Computed properties of CrFeCoGa (F-43m)

CrFeCoGa was derived from CrFeCoZn (F-43m; itself made from Fe2CoGa by substitution) by replacing Zn by Ga.

How was it computed?
PBEsol: plane-wave DFT (GPAW), gave the structure
PET-OMat-S: machine-learned potential, relaxed for itself
r2SCAN: meta-GGA DFT (GPAW), at the PBEsol geometry

Computing times, on virtual CPUs of a shared Intel Xeon server
Method | k-points | One run
PBEsol (GPAW) | 12×12×12 | 80 s on 4 CPUs
r2SCAN (GPAW) | 12×12×12 | 4.2 min on 4 CPUs
PET-OMat-S | n/a | under 1 s on 1 CPU
One run is the wall time to compute the 4-atom cell from scratch, at fixed geometry with those k-points, plus any analysis of its bands, orbitals and charges, which differs between methods.

Bulk CrFeCoGa was computed with parallel spins. At its relaxed geometry under PBEsol, the lower of two antiparallel starts ends within 15 meV per magnetic atom, so the true order is left open.

What does the calculation predict?
Formation energy (eV/atom): PBEsol gives 0.099, PET-OMat-S gives 0.073
Spin moment per atom (μB): PBEsol gives 1.56, r2SCAN gives 1.84
Volume per atom (Å³): PBEsol gives 12.06, PET-OMat-S gives 12.39
Bulk modulus (GPa): PET-OMat-S gives 125

It has no band gap in PBEsol, and the states at the Fermi level are mainly Cr d, Fe d and Co d. In Quantum ESPRESSO, PBEsol converged to another spin state.

What has been measured?
The measured lattice constant a is 5.79 Å at 295 K (Bainsla et al., 2015; one of 2 reports), while PBEsol gives 5.779 Å. The measured volume per atom is 12.13 Å³ at 295 K (Bainsla et al., 2015; one of 2 reports), while PBEsol gives 12.06 Å³. The measured saturation moment per atom is 0.525 μB at 8 K (quoted by Rani et al., 2019; the middle of 4 reports; it includes the orbital moment), while PBEsol gives 1.56 μB.

What is known of its stability?
At 0 K, PET-OMat-S finds no imaginary vibration in a supercell of 32 atoms. In PBEsol it is unstable against its elements.

Where are the atoms?
The crystal is cubic, F-43m (No. 216), with a = 5.779 Å. Its sites are Cr 4c (1/4, 1/4, 1/4); Fe 4d (1/4, 1/4, 3/4); Co 4a (0, 0, 0); Ga 4b (0, 0, 1/2).